Crystal record: LaSbAl2O6 (I-42m)

This crystal was derived from LaBiAl2O6 (I-42m; itself made from LaAlO3 by substitution) by replacing Bi by Sb.

Structure relaxed by r2SCAN in the program VASP. Relaxed separately: PBEsol (VASP) and the machine-learned potential SevenNet-l3i5.

Computing times, on virtual CPUs of a shared server
Method | k-points | Work | Runs | Total CPU time
r2SCAN (VASP) | 7×7×7 | 6 cells of 10 atoms, relaxed | 44 | 2.4 h
PBEsol (VASP) | 7×7×7 | 6 cells of 10 atoms, relaxed | 44 | 49 min
SevenNet-l3i5 | n/a | 6 cells of 10 atoms, relaxed, some with phonons | 115 | 1.6 min
This crystal was computed as one of a series. A total includes any relaxation, mostly from another method's geometry, and further runs for band edges, spin states, other properties or references, whose cells and meshes can differ.

A machine-learned potential finds that this structure, once disturbed, distorts and gains at least 52 meV per atom.

data_LaSbAl2O6
_symmetry_space_group_name_H-M 'I-42m'
_symmetry_Int_Tables_number 121
_cell_length_a 5.294
_cell_length_b 5.294
_cell_length_c 7.596
_cell_angle_alpha 90
_cell_angle_beta 90
_cell_angle_gamma 90
loop_
_atom_site_label
_atom_site_fract_x
_atom_site_fract_y
_atom_site_fract_z
O1 0.2955 0.2955 0.2409
O2 0 0.5 0
Al1 0 0.5 0.25
La1 0 0 0
Sb1 0 0 0.5

Sb has 8 O at 2.39 to 2.65 Å.

Property | r2SCAN | PBEsol | SevenNet-l3i5
Band gap (eV) | 2.08 | 1.73 | n/a
Formation energy (eV/atom) | −2.904 | −2.763 | −2.612
Volume per atom (Å³) | 10.65 | 10.58 | 10.94
Harmonic-mean electron mass (m_e) | 0.298 | 0.284 | n/a
Harmonic-mean hole mass (m_e) | 0.97 | 0.94 | n/a

In r2SCAN the gap is indirect; the valence edge is mainly O p and Sb s; the conduction edge is mainly Sb p.

At 0 K, SevenNet-l3i5 finds it unstable, with imaginary vibration at the zone centre (down to 178i cm⁻¹).